Relaxed structures: WAl

The outermost plane of Al on both faces of a (001) film of WAl was replaced by Si, Ni or Ga. The film has 14 atoms in its cell. They relaxed, at the in-plane lattice that an earlier step gave it.

A (001) film of WAl, about 11 Å thick, relaxed in PBEsol (VASP):
14
Lattice="4.3901 0 0 0 4.3901 0 0 0 22.3106" pbc="T T F"
Al 2.195 0 6.437
W 0 2.195 6.599
W 0 0 8.021
Al 2.195 2.195 8.05
W 2.195 0 9.63
Al 0 2.195 9.582
Al 0 0 11.155
W 2.195 2.195 11.155
Al 2.195 0 12.729
W 0 2.195 12.681
W 0 0 14.29
Al 2.195 2.195 14.261
W 2.195 0 15.711
Al 0 2.195 15.874

A (001) film of WAl, about 11 Å thick, with Si for the outermost Al, relaxed in PBEsol (VASP):
14
Lattice="4.3901 0 0 0 4.3901 0 0 0 22.4472" pbc="T T F"
Si 2.195 0 6.724
W 0 2.195 6.711
W 0 0 8.106
Al 2.195 2.195 8.15
W 2.195 0 9.692
Al 0 2.195 9.662
Al 0 0 11.224
W 2.195 2.195 11.224
Al 2.195 0 12.786
W 0 2.195 12.755
W 0 0 14.342
Al 2.195 2.195 14.297
W 2.195 0 15.736
Si 0 2.195 15.723

A (001) film of WAl, about 11 Å thick, with Ni for the outermost Al, relaxed in PBEsol (VASP):
14
Lattice="4.3901 0 0 0 4.3901 0 0 0 22.4472" pbc="T T F"
W 0 2.195 6.682
Ni 2.195 0 6.935
Al 2.195 2.195 8.043
W 0 0 8.076
Al 0 2.195 9.621
W 2.195 0 9.708
Al 0 0 11.224
W 2.195 2.195 11.224
W 0 2.195 12.739
Al 2.195 0 12.827
W 0 0 14.371
Al 2.195 2.195 14.404
Ni 0 2.195 15.512
W 2.195 0 15.765

A (001) film of WAl, about 11 Å thick, with Ga for the outermost Al, relaxed in PBEsol (VASP):
14
Lattice="4.3901 0 0 0 4.3901 0 0 0 22.4472" pbc="T T F"
Ga 2.195 0 6.465
W 0 2.195 6.677
W 0 0 8.091
Al 2.195 2.195 8.113
Al 0 2.195 9.649
W 2.195 0 9.702
Al 0 0 11.224
W 2.195 2.195 11.224
W 0 2.195 12.745
Al 2.195 0 12.799
Al 2.195 2.195 14.334
W 0 0 14.356
W 2.195 0 15.77
Ga 0 2.195 15.982
